Relaxed structures: LaCeO3

Biaxial strain was applied to LaCeO3 in the (0001) plane. Positive strain is tensile. The atoms and the rest of the lattice relaxed, so that the only stress is the imposed one.

LaCeO3 (P3m1), spin-polarized, relaxed in PBEsol (VASP):
{"group": "P3m1", "cell": {"a": 3.851, "c": 6.005}, "sites": [["Ce", "1c", "2/3", "1/3", 0.2535], ["La", "1a", 0, 0, 0.7595], ["O", "1a", 0, 0, 0.3482], ["O", "1b", "1/3", "2/3", 0.0015], ["O", "1c", "2/3", "1/3", 0.6372]]}

LaCeO3 (P3m1), +0.8% biaxial strain in the (0001) plane, spin-polarized, relaxed in PBEsol (VASP):
{"group": "P3m1", "cell": {"a": 3.882, "c": 5.943}, "sites": [["Ce", "1c", "2/3", "1/3", 0.2531], ["La", "1a", 0, 0, 0.7595], ["O", "1a", 0, 0, 0.3464], ["O", "1b", "1/3", "2/3", 0.0018], ["O", "1c", "2/3", "1/3", 0.6391]]}

LaCeO3 (P3m1), +1.6% biaxial strain in the (0001) plane, spin-polarized, relaxed in PBEsol (VASP):
{"group": "P3m1", "cell": {"a": 3.913, "c": 5.882}, "sites": [["Ce", "1c", "2/3", "1/3", 0.2528], ["La", "1a", 0, 0, 0.7598], ["O", "1a", 0, 0, 0.3446], ["O", "1b", "1/3", "2/3", 0.002], ["O", "1c", "2/3", "1/3", 0.6408]]}

LaCeO3 (P3m1), +2.4% biaxial strain in the (0001) plane, spin-polarized, relaxed in PBEsol (VASP):
{"group": "P3m1", "cell": {"a": 3.944, "c": 5.821}, "sites": [["Ce", "1c", "2/3", "1/3", 0.2524], ["La", "1a", 0, 0, 0.7603], ["O", "1a", 0, 0, 0.3428], ["O", "1b", "1/3", "2/3", 0.0019], ["O", "1c", "2/3", "1/3", 0.6427]]}

LaCeO3 (P3m1), +2.4% biaxial strain in the (0001) plane, other dimensions held, spin-polarized, relaxed in PBEsol (VASP):
{"group": "P3m1", "cell": {"a": 3.944, "c": 6.005}, "sites": [["Ce", "1c", "2/3", "1/3", 0.2564], ["La", "1a", 0, 0, 0.7576], ["O", "1a", 0, 0, 0.3468], ["O", "1b", "1/3", "2/3", 0], ["O", "1c", "2/3", "1/3", 0.6392]]}
